Relaxed structures: CuBaH3

In CuBaH3, every Ba atom was replaced by Sr or Pb. Each began in the structure of CuBaH3, and the atoms and the lattice relaxed within its symmetry.

CuBaH3 (Pm-3m), unstable to distortion according to a learned potential, relaxed in PBE (CP2K):
{"group": "Pm-3m", "cell": {"a": 3.936}, "sites": [["Ba", "1a", 0, 0, 0], ["Cu", "1b", 0.5, 0.5, 0.5], ["H", "3c", 0, 0.5, 0.5]]}

CuSrH3 (Pm-3m), relaxed in PBE (CP2K):
{"group": "Pm-3m", "cell": {"a": 3.771}, "sites": [["Cu", "1b", 0.5, 0.5, 0.5], ["H", "3c", 0, 0.5, 0.5], ["Sr", "1a", 0, 0, 0]]}

CuPbH3 (Pm-3m), unstable to distortion according to a learned potential, relaxed in PBEsol (GPAW):
{"group": "Pm-3m", "cell": {"a": 3.706}, "sites": [["Cu", "1b", 0.5, 0.5, 0.5], ["H", "3c", 0, 0.5, 0.5], ["Pb", "1a", 0, 0, 0]]}

CuPbH3 (Pm-3m), unstable to distortion according to a learned potential, relaxed in PBE (CP2K):
{"group": "Pm-3m", "cell": {"a": 3.78}, "sites": [["Cu", "1b", 0.5, 0.5, 0.5], ["H", "3c", 0, 0.5, 0.5], ["Pb", "1a", 0, 0, 0]]}

CuSrH3 (Pm-3m), held on the lattice of CuBaH3, relaxed in PBEsol (GPAW):
{"group": "Pm-3m", "cell": {"a": 3.869}, "sites": [["Cu", "1b", 0.5, 0.5, 0.5], ["H", "3c", 0, 0.5, 0.5], ["Sr", "1a", 0, 0, 0]]}

CuSrH3 (Pm-3m), held on the lattice of CuBaH3, relaxed in PBE (CP2K):
{"group": "Pm-3m", "cell": {"a": 3.936}, "sites": [["Cu", "1b", 0.5, 0.5, 0.5], ["H", "3c", 0, 0.5, 0.5], ["Sr", "1a", 0, 0, 0]]}
